Relaxed structures: CdPbPCl

In CdPbPCl, every P atom was replaced by As or Sb. Each began in the structure of CdPbPCl, and the atoms and the lattice relaxed within its symmetry.

CdPbPCl (P3m1), unstable to distortion according to a learned potential, relaxed in rev-vdW-DF2 (VASP):
{"group": "P3m1", "cell": {"a": 3.419, "c": 20.034}, "sites": [["Cd", "1a", 0, 0, 0.4108], ["Cd", "1b", "1/3", "2/3", 0.0911], ["Cl", "1a", 0, 0, 0.8243], ["Cl", "1c", "2/3", "1/3", 0.6779], ["P", "1a", 0, 0, 0.2161], ["P", "1c", "2/3", "1/3", 0.2777], ["Pb", "1a", 0, 0, 0.5757], ["Pb", "1b", "1/3", "2/3", 0.9264]]}

CdPbAsCl (P3m1), held on the lattice of CdPbPCl, relaxed in rev-vdW-DF2 (VASP):
{"group": "P3m1", "cell": {"a": 3.419, "c": 20.034}, "sites": [["As", "1a", 0, 0, 0.2112], ["As", "1c", "2/3", "1/3", 0.286], ["Cd", "1a", 0, 0, 0.4168], ["Cd", "1b", "1/3", "2/3", 0.084], ["Cl", "1a", 0, 0, 0.821], ["Cl", "1c", "2/3", "1/3", 0.6801], ["Pb", "1a", 0, 0, 0.5782], ["Pb", "1b", "1/3", "2/3", 0.9228]]}
